Relaxed structures: BaAg2Sn3

One point defect at a time was put into BaAg2Sn3: Ag vacancy; Ba vacancy. The perfect cell has 36 atoms. Its lattice was held, and the atoms relaxed.

BaAg2Sn3 (P6/mmm), relaxed in r2SCAN:
{"group": "P6/mmm", "cell": {"a": 6.381, "c": 4.599}, "sites": [["Ag", "2c", "1/3", "2/3", 0], ["Ba", "1a", 0, 0, 0], ["Sn", "3g", 0, 0.5, 0.5]]}

BaAg2Sn3 (P6/mmm), relaxed in PBEsol:
{"group": "P6/mmm", "cell": {"a": 6.321, "c": 4.531}, "sites": [["Ag", "2c", "1/3", "2/3", 0], ["Ba", "1a", 0, 0, 0], ["Sn", "3g", 0, 0.5, 0.5]]}

BaAg2Sn3 (P6/mmm), relaxed in r2SCAN+SOC:
{"group": "P6/mmm", "cell": {"a": 6.377, "c": 4.6}, "sites": [["Ag", "2c", "1/3", "2/3", 0], ["Ba", "1a", 0, 0, 0], ["Sn", "3g", 0, 0.5, 0.5]]}

A neutral Ag vacancy in BaAg2Sn3 (P6/mmm), 36-atom cell, relaxed in r2SCAN:
{"group": "R32", "cell": {"a": 11.052, "c": 27.595}, "sites": [["Ag", "3b", 0, 0, 0.5], ["Ag", "6c", 0, 0, 0.1679], ["Ag", "6c", 0, 0, 0.3348], ["Ag", "9d", 0, 0.3286, 0], ["Ag", "9e", 0, 0.3466, 0.5], ["Ba", "9d", 0, 0.6702, 0], ["Ba", "9e", 0, 0.6688, 0.5], ["Sn", "18f", 0, 0.1675, 0.4178], ["Sn", "18f", 0.0002, 0.1637, 0.0823], ["Sn", "18f", 0.0018, 0.1672, 0.2509]]}

A neutral Ag vacancy in BaAg2Sn3 (P6/mmm), 36-atom cell, relaxed in PBEsol:
{"group": "R32", "cell": {"a": 10.948, "c": 27.185}, "sites": [["Ag", "3a", 0, 0, 0], ["Ag", "6c", 0, 0, 0.1652], ["Ag", "6c", 0, 0, 0.3324], ["Ag", "9d", 0, 0.3463, 0], ["Ag", "9e", 0, 0.3305, 0.5], ["Ba", "9d", 0, 0.6683, 0], ["Ba", "9e", 0, 0.6687, 0.5], ["Sn", "18f", 0.0001, 0.1635, 0.5817], ["Sn", "18f", 0.0007, 0.1681, 0.082], ["Sn", "18f", 0.0012, 0.1669, 0.7508]]}

A neutral Ag vacancy in BaAg2Sn3 (P6/mmm), 36-atom cell, relaxed in r2SCAN+SOC:
{"group": "R32", "cell": {"a": 11.045, "c": 27.597}, "sites": [["Ag", "3a", 0, 0, 0], ["Ag", "6c", 0, 0, 0.1652], ["Ag", "6c", 0, 0, 0.332], ["Ag", "9d", 0, 0.3469, 0], ["Ag", "9e", 0, 0.3283, 0.5], ["Ba", "9d", 0, 0.6688, 0], ["Ba", "9e", 0, 0.6702, 0.5], ["Sn", "18f", 0.0002, 0.1676, 0.9179], ["Sn", "18f", 0.0005, 0.1638, 0.5823], ["Sn", "18f", 0.0017, 0.1672, 0.7509]]}

A neutral Ba vacancy in BaAg2Sn3 (P6/mmm), 36-atom cell, relaxed in r2SCAN:
{"group": "R-3m", "cell": {"a": 11.052, "c": 27.595}, "sites": [["Ag", "18f", 0, 0.2645, 0], ["Ag", "18g", 0, 0.33, 0.5], ["Ba", "3b", 0, 0, 0.5], ["Ba", "6c", 0, 0, 0.1597], ["Ba", "6c", 0, 0, 0.3327], ["Sn", "18h", 0.0015, 0.5007, 0.9205], ["Sn", "18h", 0.0137, 0.5069, 0.2478], ["Sn", "18h", 0.0166, 0.5083, 0.4193]]}

A neutral Ba vacancy in BaAg2Sn3 (P6/mmm), 36-atom cell, relaxed in PBEsol:
{"group": "R-3m", "cell": {"a": 10.948, "c": 27.185}, "sites": [["Ag", "18f", 0, 0.2696, 0], ["Ag", "18g", 0, 0.3273, 0.5], ["Ba", "3b", 0, 0, 0.5], ["Ba", "6c", 0, 0, 0.1609], ["Ba", "6c", 0, 0, 0.3324], ["Sn", "18h", 0.001, 0.5005, 0.9229], ["Sn", "18h", 0.0141, 0.507, 0.248], ["Sn", "18h", 0.016, 0.508, 0.4199]]}

A neutral Ba vacancy in BaAg2Sn3 (P6/mmm), 36-atom cell, relaxed in r2SCAN+SOC:
{"group": "R-3m", "cell": {"a": 11.045, "c": 27.597}, "sites": [["Ag", "18f", 0, 0.2636, 0], ["Ag", "18g", 0, 0.3301, 0.5], ["Ba", "3b", 0, 0, 0.5], ["Ba", "6c", 0, 0, 0.1597], ["Ba", "6c", 0, 0, 0.3327], ["Sn", "18h", 0.001, 0.5005, 0.9207], ["Sn", "18h", 0.0144, 0.5072, 0.2479], ["Sn", "18h", 0.0174, 0.5087, 0.4193]]}
